Relaxed structures: GeSb3Se6

In GeSb3Se6, one Sb atom in 9 (site 2 of 3) was replaced by In or Bi. All runs used one cell of 30 atoms, in which the atoms and the lattice relaxed.

GeSb3Se6 (P1), relaxed in r2SCAN+D3(BJ):
30
Lattice="3.4195 1.9692 7.5579 -6.804 -3.915 7.5343 -0.0094 -11.7521 -0.0132" pbc="T T T"
Ge -0.013 -11.736 0.062
Se -1.009 -9.788 1.187
Sb 0.006 -7.84 3.639
Sb 0.026 -3.908 3.596
Se -2.43 -11.733 5.009
Se 1.259 -9.677 5.012
Se 0.981 -5.854 5.021
Se -2.143 -3.803 5.012
Se -2.18 -8.034 5.072
Se 1.231 -2.155 5.084
Sb -0.009 -11.714 7.36
Sb -3.41 -5.841 7.361
Ge -3.406 -9.772 7.608
Ge 0.005 -3.894 7.62
Se -4.402 -7.824 8.733
Se -0.991 -1.946 8.746
Se -4.628 -11.591 8.754
Se -1.243 -9.913 8.787
Se -1.217 -5.712 8.766
Se -4.644 -4.04 8.787
Se 2.168 -4.034 8.799
Se 2.194 0.167 8.779
Sb 0.035 -7.818 11.142
Sb -3.367 -1.944 11.143
Sb -3.387 -5.876 11.186
Sb 0.024 0.003 11.198
Se -2.171 -11.943 12.618
Se -2.134 -7.713 12.558
Se -2.412 -3.89 12.567
Sb -3.402 -9.75 14.907

In substituting for Sb (site 2 of 3) in GeSb3Se6 (P1), 1 in 9, relaxed in rVV10 (doubtful: the cells may differ in a second way, such as a distortion that only some of them made, so their differences needn't come from the stated change):
30
Lattice="3.6089 2.0346 6.5202 -7.4011 -4.3589 6.7137 -0.2377 -12.3757 0.1843" pbc="T T T"
Se -1.382 -6.504 1.485
Sb -0.216 -4.392 3.152
Sb -0.315 -8.375 3.266
Se -2.691 -12.126 4.384
Se 1.387 -10.32 4.63
Se -2.353 -3.849 4.667
Se -2.741 -8.535 4.767
Se 0.602 -6.367 4.832
Se 1.374 -2.86 4.992
Sb 0.108 -0.236 5.89
Sb -3.961 -6.12 6.268
Ge 3.487 1.711 6.434
Ge -3.601 -10.469 6.546
Ge -0.171 -4.151 6.991
Se 2.347 -8.368 7.517
Se -1.238 -10.597 7.705
Se 2.225 -0.051 7.665
Se -1.032 -1.846 7.798
Se -4.855 -8.203 7.861
Se -5.37 -4.484 8.046
Se -5.385 -12.437 8.085
Se -1.773 -5.608 8.365
Sb -0.306 -8.089 9.34
Sb -4.118 -14.537 9.412
In -0.312 -12.263 9.889
Sb -4.011 -6.674 9.961
Se -2.413 -8.574 10.969
Se -2.599 -12.868 11.272
Se -2.783 -4.124 11.382
Sb -3.816 -10.881 12.667

In substituting for Sb (site 2 of 3) in GeSb3Se6 (P1), 1 in 9, relaxed in r2SCAN+D3(BJ) (doubtful: the cells may differ in a second way, such as a distortion that only some of them made, so their differences needn't come from the stated change):
30
Lattice="3.6009 1.9926 6.4944 -7.2701 -4.309 6.6362 -0.271 -12.1334 0.2064" pbc="T T T"
Se -1.436 -6.407 1.597
Sb -0.36 -8.262 3.265
Sb -0.217 -4.321 3.26
Se -2.649 -11.869 4.248
Se 1.372 -10.143 4.626
Se -2.303 -3.648 4.627
Se -2.777 -8.378 4.739
Se 0.5 -6.321 4.82
Se 1.421 -2.956 5.038
Sb 0.192 -0.334 5.862
Sb -3.859 -5.936 6.305
Ge 3.444 1.676 6.332
Ge -3.426 -10.257 6.466
Ge -0.077 -4.082 7.055
Se 2.33 -8.279 7.428
Se 2.258 -0.069 7.529
Se -1.126 -10.402 7.556
Se -4.643 -7.998 7.822
Se -0.904 -1.826 7.762
Se -5.352 -4.421 7.961
Se -5.38 -12.334 8.054
Se -1.773 -5.411 8.319
Sb -4.126 -14.381 9.344
Sb -0.302 -7.95 9.348
In -0.286 -12.003 9.787
Sb -3.907 -6.546 9.913
Se -2.366 -8.394 10.889
Se -2.573 -12.569 11.082
Se -2.624 -4.013 11.337
Sb -3.71 -10.763 12.618

Bi substituting for Sb (site 2 of 3) in GeSb3Se6 (P1), 1 in 9, relaxed in rVV10 (doubtful: the cells may differ in a second way, such as a distortion that only some of them made, so their differences needn't come from the stated change):
30
Lattice="3.5559 1.9963 6.5934 -7.1092 -4.1224 6.6327 0.1595 -12.514 0.0814" pbc="T T T"
Se -1.258 -1.942 1.242
Se -1.031 -6.461 1.359
Sb 0.269 -4.331 2.744
Sb 0.04 -8.32 3.106
Se 1.5 -10.56 4.535
Se -2.262 -12.108 4.615
Se -2.192 -8.449 4.698
Se 1.003 -6.203 4.653
Se -2.151 -4.088 4.812
Se 1.441 -2.6 4.928
Sb -3.636 -6.049 5.987
Sb 0.234 -0.253 6.09
Ge 3.533 -10.441 6.374
Ge -0.173 -4.168 6.626
Ge -3.211 -10.702 6.77
Se 2.495 -8.216 7.614
Se -4.677 -12.639 7.708
Se -0.842 -10.656 7.82
Se -1.344 -6.162 7.903
Se -4.964 -4.419 7.878
Se -1.004 -2.091 7.927
Se -4.455 -8.379 8.073
Sb -3.699 -2.237 9.181
Sb 0.053 -8.169 9.608
Sb -3.5 -6.331 9.774
Bi 0.139 -12.416 9.966
Se -2.502 -12.683 11.094
Se -2.557 -3.975 11.234
Se -2.026 -7.994 11.365
Sb -3.462 -10.497 12.558
